Crystal record: BaSr2Mg2O5 (C2/m)

This crystal was derived from BaSr4O5 (C2/m) by replacing 50% of the Sr by Ca in an ordered pattern, then replacing Ca by Mg.

The geometry is from r2SCAN (our DFT code, 500 eV cutoff) under symmetry constraints. Values from the hybrid HSE06 (our DFT code), PBEsol (our DFT code) and TM (VASP) follow a separate relaxation.

Computing times, on virtual CPUs of a shared AMD EPYC server
Method | k-points | One run
r2SCAN (our DFT code) | 7×7×7 | 1.9 min on 1 CPU
PBEsol (our DFT code) | 7×7×7 | 58 s on 1 CPU
TM (VASP) | 7×7×7 | not given
r2SCAN+D3(BJ)-ATM (our DFT code) | 7×7×7 | 94 s on 2 CPUs
HSE06 (our DFT code) | 5×5×5 | 88 s on 2 CPUs
One run is the wall time to compute the 10-atom cell from scratch, at fixed geometry with those k-points, plus any analysis of its bands, orbitals and charges, which differs between methods. Semilocal runs correct the energies, forces and stresses of HSE06 (our DFT code) for a coarse k-mesh, and a single run's time leaves them out.

A machine-learned potential finds that this structure, once disturbed, distorts and gains at least 144 meV per atom. TM is Tao and Mo's meta-GGA, which comes from an expansion of the density matrix. TM typically makes a semiconductor's gap 1.0 eV too narrow. The HSE06 k-mesh is coarse, which can put its gap about 0.05 eV off.

Monoclinic, C2/m (No. 12), with a = 11.813 Å, b = 3.367 Å, c = 8.472 Å, β = 118.0°
O 2c (0, 0, 1/2), 4i (0.2155, 0, 0.289), 4i (0.3695, 0, 0.098)
Mg 4i (0.7894, 0, 0.173)
Sr 4i (0.3985, 0, 0.589)
Ba 2a (0, 0, 0)

Ba has 6 O at 2.57 to 2.67 Å; Sr has 6 O at 2.39 to 2.77 Å; Mg has 5 O at 2.17 to 2.32 Å.

Property | r2SCAN | HSE06 | PBEsol | TM
Band gap (eV) | 3.60 | 4.62 | 3.09 | 2.98
Formation energy (eV/atom) | −2.680 | −2.486 | −2.532 | n/a
Volume per atom (Å³) | 14.87 | 14.84 | 14.64 | 14.84
Harmonic-mean electron mass (m_e) | 0.609 | 0.592 | 0.591 | n/a
Harmonic-mean hole mass (m_e) | 1.00 | 0.98 | n/a | n/a
Mean electronic permittivity | 3.66 | n/a | 4.03 | n/a
Highest TO phonon at Γ (cm⁻¹) | 494 | 497 | 481 | n/a

In r2SCAN the gap is indirect; the valence edge is mainly O p; the conduction edge is mainly Ba d and Sr d.

At 0 K, r2SCAN finds it unstable, with imaginary vibration at the zone centre (down to 163i cm⁻¹).